Relaxed structures: GeSiCSn

Films of GeSiCSn with (11-20) faces were cut to different thicknesses. Each has the bulk's composition, and bare surfaces. Indices refer to the conventional cell of the ordered crystal (P3m1). The in-plane lattice was held at the bulk's, and all atoms relaxed.

The (11-20) surface of GeSiCSn (P3m1), 3.7 Å film, relaxed in PBEsol (Quantum ESPRESSO):
8
Lattice="6.1715 0 0 0 6.4143 0 0 0 14.8524" pbc="T T F"
Ge 3.782 5.469 5.976
C 1.101 0.914 6.96
Sn 6.149 5.597 6.998
Si 2.854 0.848 7.207
Si 2.854 4.055 7.645
Sn 6.149 2.39 7.855
C 1.101 4.121 7.893
Ge 3.782 2.262 8.877
